Relaxed structures: GeSb2Te4

Shear strain was applied to GeSb2Te4 between [1-100] and [11-20]. The strain is the decrease of the right angle between them, in hundredths of a radian. Only the atoms relaxed in the strained cells.

GeSb2Te4 (R3m), +1.8% shear strain between [1-100] and [11-20], relaxed in rev-vdW-DF2 (VASP):
7
Lattice="3.6893 -2.1077 0 -0.0385 -4.2822 0 -1.2169 2.13 -13.7423" pbc="T T T"
Sb 2.433 -4.267 -13.631
Te 0 -0.016 -11.875
Ge 1.218 -2.14 -9.762
Te 2.435 -4.275 -8.339
Te 0 0.025 -5.617
Sb 1.217 -2.112 -3.895
Te 2.433 -4.256 -1.85

GeSb2Te4 (R3m), +3.6% shear strain between [1-100] and [11-20], relaxed in rev-vdW-DF2 (VASP):
7
Lattice="3.67 -2.0744 0 -0.0771 -4.2822 0 -1.1976 2.1189 -13.7423" pbc="T T T"
Sb 2.472 0.031 -13.631
Te 0 -0.033 -11.876
Ge 1.197 -2.137 -9.763
Te 2.395 -4.267 -8.341
Te 0 0.05 -5.615
Sb 1.2 -2.083 -3.894
Te 2.394 -4.229 -1.85

GeSb2Te4 (R3m), +5.4% shear strain between [1-100] and [11-20], relaxed in rev-vdW-DF2 (VASP):
7
Lattice="3.6507 -2.041 0 -0.1156 -4.2822 0 -1.1784 2.1077 -13.7423" pbc="T T T"
Sb 2.471 0.047 -13.632
Te 0 -0.05 -11.878
Ge 1.175 -2.135 -9.762
Te 2.354 -4.261 -8.341
Te 0.002 0.076 -5.613
Sb 1.185 -2.054 -3.893
Te 2.356 -4.202 -1.85
